Relaxed structures: LaAlO3

In LaAlO3, every Al atom was replaced by Ni or Ga. Each began in the structure of LaAlO3, and the atoms and the lattice relaxed within its symmetry.

LaGaO3 (R-3c), held on the lattice of LaAlO3, relaxed in PBEsol (VASP):
{"group": "R-3c", "cell": {"a": 5.353, "c": 13.045}, "sites": [["Ga", "6b", 0, 0, 0], ["La", "6a", 0, 0, 0.25], ["O", "18e", 0, 0.442, 0.25]]}
